Relaxed structures: Te

Films of Te with (0001) faces were cut to different thicknesses. Each has the bulk's composition, and bare surfaces. The in-plane lattice was held at the bulk's, and all atoms relaxed.

Te (P3121), relaxed in PBEsol (CP2K):
{"group": "P3_121", "cell": {"a": 4.375, "c": 5.992}, "sites": [["Te", "3a", 0, 0.2907, "2/3"]]}

The (0001) surface of Te (P3121), 4.0 Å film, relaxed in PBE+D3(BJ) (VASP):
2
Lattice="4.3101 0 0 -2.1551 3.7327 0 0 0 14.9893" pbc="T T F"
Te -1.54 2.712 6.677
Te 0.615 1.021 8.312

The (0001) surface of Te (P3121), 4.0 Å film, relaxed in PBEsol (CP2K):
2
Lattice="4.3747 0 0 -2.1874 3.7886 0 0 0 14.9893" pbc="T T F"
Te -1.563 2.739 6.696
Te 0.625 1.05 8.293

The (0001) surface of Te (P3121), 6.0 Å film, relaxed in PBE+D3(BJ) (VASP):
3
Lattice="4.3101 0 0 -2.1551 3.7327 0 0 0 16.9786" pbc="T T F"
Te -1.437 2.488 6.729
Te 0.718 1.244 8.489
Te 2.873 0 10.249

The (0001) surface of Te (P3121), 6.0 Å film, relaxed in PBEsol (CP2K):
3
Lattice="4.3747 0 0 -2.1874 3.7886 0 0 0 16.9786" pbc="T T F"
Te -1.458 2.526 6.731
Te 0.729 1.263 8.489
Te 2.916 0 10.248

The (0001) surface of Te (P3121), 8.0 Å film, relaxed in PBEsol (CP2K):
4
Lattice="4.3747 0 0 -2.1874 3.7886 0 0 0 18.9679" pbc="T T F"
Te -1.098 2.851 6.813
Te 0.768 1.289 8.552
Te 0.687 3.768 10.415
Te 2.454 2.376 12.155

The (0001) surface of Te (P3121), 9.9 Å film, relaxed in PBE+D3(BJ) (VASP):
5
Lattice="4.3101 0 0 -2.1551 3.7327 0 0 0 20.9572" pbc="T T F"
Te -1.478 2.689 6.786
Te 0.677 1.08 8.521
Te 2.832 0 10.479
Te -1.478 2.652 12.436
Te 0.677 1.044 14.172

The (0001) surface of Te (P3121), 9.9 Å film, relaxed in PBEsol (CP2K):
5
Lattice="4.3747 0 0 -2.1874 3.7886 0 0 0 20.9572" pbc="T T F"
Te -1.5 2.735 6.791
Te 0.687 1.137 8.521
Te 2.875 0 10.479
Te -1.5 2.652 12.436
Te 0.687 1.054 14.166
